Relaxed structures: MoN

In MoN, every Mo atom was replaced by In or W. Each began in the structure of MoN, and the atoms and the lattice relaxed within its symmetry.

InN (P63/mmc), relaxed in LDA (VASP):
{"group": "P6_3/mmc", "cell": {"a": 3.229, "c": 5.592}, "sites": [["In", "2a", 0, 0, 0], ["N", "2d", "1/3", "2/3", 0.75]]}

WN (P63mc), relaxed in LDA (VASP):
{"group": "P6_3mc", "cell": {"a": 5.65, "c": 5.714}, "sites": [["N", "2b", "1/3", "2/3", 0.7604], ["N", "6c", 0.1669, 0.3338, 0.2341], ["W", "2a", 0, 0, 0.4924], ["W", "6c", 0.0151, 0.5075, 0.4906]]}
